Crystal record: Ba4CdO5 (I4/mmm)

This crystal was modelled from Ba4SrO5 (I4/mmm; itself made from BaO by substitution) by replacing Sr by Cd.

VASP relaxed the cell in PBE, with PBE PAW potentials (O, Cd, Ba_sv), a 520 eV cutoff, Gaussian smearing of 0.02 eV. A copy was also relaxed with the machine-learned potential SevenNet-0.

Computing times, on virtual CPUs of a shared server
Method | k-points | One run
PBE (VASP) | 6×6×6 | 3.9 min on 1 CPU
SevenNet-0 | n/a | under 1 s on 1 CPU
One run is the wall time to compute the 10-atom cell from scratch, at fixed geometry with those k-points, plus any analysis of its bands, orbitals and charges, which differs between methods.

A machine-learned potential finds that this structure, once disturbed, distorts and gains at least 28 meV per atom.

Tetragonal, I4/mmm (No. 139), with a = 3.922 Å, c = 27.054 Å
O 4e (0, 0, 0.4146), 2a (0, 0, 0), 4e (0, 0, 0.2026)
Cd 2b (0, 0, 1/2)
Ba 4e (0, 0, 0.3018), 4e (0, 0, 0.0902)

Ba has 6 O at 2.44 to 3.05 Å; Cd has 6 O at 2.31 to 2.77 Å.

Property | PBE | SevenNet-0
Band gap (eV) | 1.65 | n/a
Formation energy (eV/atom) | −2.139 | −2.221
Volume per atom (Å³) | 20.80 | 20.59
Bulk modulus (GPa) | n/a | 54
Harmonic-mean electron mass (m_e) | 0.490 | n/a

In PBE the gap is indirect; the valence edge is mainly O p.

At 0 K, SevenNet-0 finds it unstable, with imaginary vibration at the zone centre (down to 162i cm⁻¹).